Relaxed structures: SrCu5

The amount of Zr in SrCu5 was varied, by putting it in place of one Sr atom in cells of 36 and 24 atoms. In each cell the atoms and the lattice relaxed.

Zr substituting for Sr in SrCu5 (P6/mmm), 16.7% Zr, relaxed in PBEsol:
{"group": "R-3m", "cell": {"a": 8.829, "c": 23.934}, "sites": [["Cu", "18f", 0, 0.3166, 0], ["Cu", "18g", 0, 0.3317, 0.5], ["Cu", "18h", 0.0005, 0.5002, 0.0816], ["Cu", "18h", 0.0087, 0.5043, 0.75], ["Cu", "18h", 0.0091, 0.5046, 0.5831], ["Sr", "3b", 0, 0, 0.5], ["Sr", "6c", 0, 0, 0.1675], ["Sr", "6c", 0, 0, 0.3331], ["Zr", "3a", 0, 0, 0]]}

Zr substituting for Sr in SrCu5 (P6/mmm), 25% Zr, relaxed in PBEsol:
{"group": "Fmmm", "cell": {"a": 8.014, "b": 10.114, "c": 17.51}, "sites": [["Cu", "8d", 0.25, 0, 0.25], ["Cu", "8e", 0.25, 0.25, 0], ["Cu", "8i", 0, 0, 0.1579], ["Cu", "8i", 0, 0, 0.3325], ["Cu", "16m", 0, 0.2357, 0.0796], ["Cu", "32p", 0.2465, 0.123, 0.3785], ["Sr", "4b", 0, 0, 0.5], ["Sr", "8c", 0, 0.25, 0.25], ["Zr", "4a", 0, 0, 0]]}
